Computed properties of La3InS6 (Cmc21)

This crystal was built from La3InO6 (Cmc21; itself made from Dy3GaO6 by substitution) by replacing O by S.

How was it computed?
Structure relaxed by PBE in the program Quantum ESPRESSO. Also run on that structure: the hybrid HSE06@PBE (GPAW). Relaxed separately: the machine-learned potential MACE-MPA-0.

Computing times, on virtual CPUs of a shared server
Method | k-points | One run
PBE (Quantum ESPRESSO) | 3×3×4 | 6.8 min on 16 CPUs
HSE06@PBE (GPAW) | 2×2×2 | not given
MACE-MPA-0 | n/a | under 1 s on 1 CPU
One run is the wall time to compute the 20-atom cell from scratch, at fixed geometry with those k-points, plus any analysis of its bands, orbitals and charges, which differs between methods.

The formation energy's elemental references include the S8 molecule.

Where are the atoms?
data_La3InS6
_symmetry_space_group_name_H-M 'Cmc21'
_symmetry_Int_Tables_number 36
_cell_length_a 11.247
_cell_length_b 14.104
_cell_length_c 6.881
_cell_angle_alpha 90
_cell_angle_beta 90
_cell_angle_gamma 90
loop_
_atom_site_label
_atom_site_fract_x
_atom_site_fract_y
_atom_site_fract_z
S1 0.1684 0.2666 0.3042
S2 0.3392 0.0224 0.3161
S3 0 0.0341 0.3369
S4 0 0.2175 0.848
In1 0 0.1965 0.4919
La1 0.1876 0.1007 0.0305
La2 0 0.399 0.1016

What does the calculation predict?
Method | Band gap (eV) | Formation energy (eV/atom) | Volume per atom (Å³) | Bulk modulus (GPa)
PBE | 2.27 | −1.812 | 27.29 | n/a
HSE06@PBE | 3.38 | n/a | n/a | n/a
MACE-MPA-0 | n/a | −1.819 | 27.19 | 54

In PBE the gap is indirect; the valence edge is mainly S p; the conduction edge is mainly La d and In s. mBJ in the program VASP has no result, as it failed a test of convergence.

What is known of its stability?
At 0 K, MACE-MPA-0 finds no imaginary vibration in a supercell of 40 atoms.